Relaxed structures from a DFT study of GaAs (F-43m) with Si on 1.56% of the Ga sites (3.4×10²⁰ cm⁻³); periodic array of neutral dopants, at the undoped r2SCAN lattice

They can include metastable forms, forms that only their symmetry keeps from distorting, and reference structures, such as a clean host or a free molecule. Many lattices were held, and may come from another functional.

A doped cell (64 As, 63 Ga and 1 Si atoms), relaxed in r2SCAN on the undoped crystal's lattice:
128
Lattice="0 11.336 11.336 11.336 0 11.336 11.336 11.336 0" pbc="T T T"
Si 0 0 0
Ga 5.668 5.668 -0.002
As 1.386 1.386 1.386
As 4.243 4.243 1.418
As 7.093 7.093 1.418
As 9.95 9.95 1.386
Ga 5.668 2.833 2.833
Ga 2.833 5.668 2.833
Ga 8.503 5.668 2.833
Ga 5.668 8.503 2.833
As 4.243 1.418 4.243
As 1.418 4.243 4.243
As 9.918 7.093 4.243
As 7.093 9.918 4.243
As 7.085 4.251 4.251
As 4.251 7.085 4.251
As 12.754 9.918 4.261
As 9.918 12.754 4.261
Ga 5.668 -0.002 5.668
Ga 2.833 2.833 5.668
Ga 8.503 2.833 5.668
Ga -0.002 5.668 5.668
Ga 5.668 5.668 5.668
Ga 11.338 5.668 5.668
Ga 2.833 8.503 5.668
Ga 8.503 8.503 5.668
Ga 5.668 11.338 5.668
Ga 11.336 11.336 5.677
As 7.093 1.418 7.093
As 9.918 4.243 7.093
As 4.251 4.251 7.085
As 1.418 7.093 7.093
As 7.085 7.085 7.085
As 12.752 7.085 7.085
As 4.243 9.918 7.093
As 9.918 9.918 7.087
As 15.587 9.92 7.085
As 7.085 12.752 7.085
As 12.754 12.754 7.087
As 9.92 15.587 7.085
Ga 5.668 2.833 8.503
Ga 2.833 5.668 8.503
Ga 8.503 5.668 8.503
Ga 5.668 8.503 8.503
Ga 11.337 8.503 8.503
Ga 8.503 11.337 8.503
Ga 14.169 11.335 8.503
Ga 11.335 14.169 8.503
As 7.093 4.243 9.918
As 12.754 4.261 9.918
As 4.243 7.093 9.918
As 9.918 7.087 9.918
As 15.587 7.085 9.92
As 7.087 9.918 9.918
As 12.753 9.919 9.919
As 18.41 9.918 9.918
As 4.261 12.754 9.918
As 9.919 12.753 9.919
As 15.585 12.754 9.918
As 7.085 15.587 9.92
As 12.754 15.585 9.918
As 9.918 18.41 9.918
As 9.95 1.386 9.95
As 1.386 9.95 9.95
Ga 5.668 5.668 11.338
Ga 11.336 5.677 11.336
Ga 8.503 8.503 11.337
Ga 14.169 8.503 11.335
Ga 5.677 11.336 11.336
Ga 11.336 11.336 11.336
Ga 16.995 11.336 11.336
Ga 8.503 14.169 11.335
Ga 14.169 14.169 11.337
Ga 11.336 16.995 11.336
Ga 19.837 14.171 11.362
Ga 14.171 19.837 11.362
As 9.918 4.261 12.754
As 7.085 7.085 12.752
As 12.754 7.087 12.754
As 4.261 9.918 12.754
As 9.919 9.919 12.753
As 15.585 9.918 12.754
As 7.087 12.754 12.754
As 12.753 12.753 12.753
As 18.41 12.754 12.754
As 9.918 15.585 12.754
As 15.587 15.587 12.752
As 12.754 18.41 12.754
Ga 11.335 8.503 14.169
Ga 8.503 11.335 14.169
Ga 14.169 11.337 14.169
Ga 19.837 11.362 14.171
Ga 11.337 14.169 14.169
Ga 16.999 14.175 14.175
Ga 22.646 14.171 14.171
Ga 14.175 16.999 14.175
Ga 19.833 17.009 14.175
Ga 11.362 19.837 14.171
Ga 17.009 19.833 14.175
Ga 14.171 22.646 14.171
As 9.92 7.085 15.587
As 7.085 9.92 15.587
As 12.754 9.918 15.585
As 9.918 12.754 15.585
As 15.587 12.752 15.587
As 12.752 15.587 15.587
As 18.42 15.587 15.587
As 15.587 18.42 15.587
Ga 11.336 11.336 16.995
Ga 14.175 14.175 16.999
Ga 19.833 14.175 17.009
Ga 17.004 17.004 17.004
Ga 14.175 19.833 17.009
Ga 19.833 19.833 16.999
As 9.918 9.918 18.41
As 12.754 12.754 18.41
As 15.587 15.587 18.42
As 18.42 18.42 18.42
Ga 14.171 11.362 19.837
Ga 11.362 14.171 19.837
Ga 17.009 14.175 19.833
Ga 14.175 17.009 19.833
Ga 19.833 16.999 19.833
Ga 16.999 19.833 19.833
Ga 22.646 19.837 19.837
Ga 19.837 22.646 19.837
Ga 14.171 14.171 22.646
Ga 19.837 19.837 22.646
